Relaxed structures: MgZnO2

Biaxial strain was applied to MgZnO2 in the (10-10) plane. Positive strain is tensile. Indices refer to the conventional cell of the ordered crystal (R3m). On the cubic axes of the simpler crystal in which Mg and Zn aren't told apart, (10-10) is of the type {211}. The atoms and the rest of the lattice relaxed, so that the only stress is the imposed one.

MgZnO2 (R3m), relaxed in AM05 (SIESTA):
{"group": "R3m", "cell": {"a": 3.248, "c": 15.78}, "sites": [["Mg", "3a", 0, 0, 0.5015], ["O", "3a", 0, 0, 0.375], ["O", "3a", 0, 0, 0.8742], ["Zn", "3a", 0, 0, 0.9993]]}

MgZnO2 (R3m), -0.75% biaxial strain in the (10-10) plane, relaxed in PBEsol (VASP):
{"group": "Cm", "cell": {"a": 5.645, "b": 3.21, "c": 5.544, "beta": 110.4}, "sites": [["Mg", "2a", 0.4977, 0, 0.4949], ["O", "2a", 0.1253, 0.5, 0.874], ["O", "2a", 0.1272, 0, 0.3797], ["Zn", "2a", 0.4999, 0.5, 0.0014]]}

MgZnO2 (R3m), -1.5% biaxial strain in the (10-10) plane, relaxed in PBEsol (VASP):
{"group": "Cm", "cell": {"a": 5.69, "b": 3.186, "c": 5.531, "beta": 111.2}, "sites": [["Mg", "2a", 0.4968, 0, 0.494], ["O", "2a", 0.1262, 0.5, 0.8749], ["O", "2a", 0.1281, 0, 0.3807], ["Zn", "2a", 0.4989, 0.5, 0.0004]]}

MgZnO2 (R3m), -2.25% biaxial strain in the (10-10) plane, relaxed in PBEsol (VASP):
{"group": "Cm", "cell": {"a": 5.735, "b": 3.162, "c": 5.517, "beta": 111.96}, "sites": [["Mg", "2a", 0.0041, 0.5, 0.5069], ["O", "2a", 0.3709, 0.5, 0.6183], ["O", "2a", 0.3728, 0, 0.1241], ["Zn", "2a", 0.0022, 0, 0.0007]]}

MgZnO2 (R3m), -2.25% biaxial strain in the (10-10) plane, relaxed in PBEsol+D3(BJ) (GPAW):
{"group": "Cm", "cell": {"a": 5.705, "b": 3.142, "c": 5.482, "beta": 112.06}, "sites": [["Mg", "2a", 0.0042, 0.5, 0.5071], ["O", "2a", 0.3708, 0.5, 0.6186], ["O", "2a", 0.3724, 0, 0.1233], ["Zn", "2a", 0.0025, 0, 0.0011]]}

MgZnO2 (R3m), -2.25% biaxial strain in the (10-10) plane, relaxed in AM05 (SIESTA):
{"group": "Cm", "cell": {"a": 5.768, "b": 3.175, "c": 5.549, "beta": 112.14}, "sites": [["Mg", "2a", 0.004, 0.5, 0.5071], ["O", "2a", 0.3712, 0.5, 0.6196], ["O", "2a", 0.3724, 0, 0.1225], ["Zn", "2a", 0.0023, 0, 0.0009]]}

MgZnO2 (R3m), -2.25% biaxial strain in the (10-10) plane, other dimensions held, relaxed in PBEsol (VASP):
{"group": "Cm", "cell": {"a": 5.602, "b": 3.162, "c": 5.448, "beta": 110.04}, "sites": [["Mg", "2a", 0.0037, 0.5, 0.5056], ["O", "2a", 0.3717, 0.5, 0.6193], ["O", "2a", 0.3732, 0, 0.1258], ["Zn", "2a", 0.0014, 0, 0.9993]]}
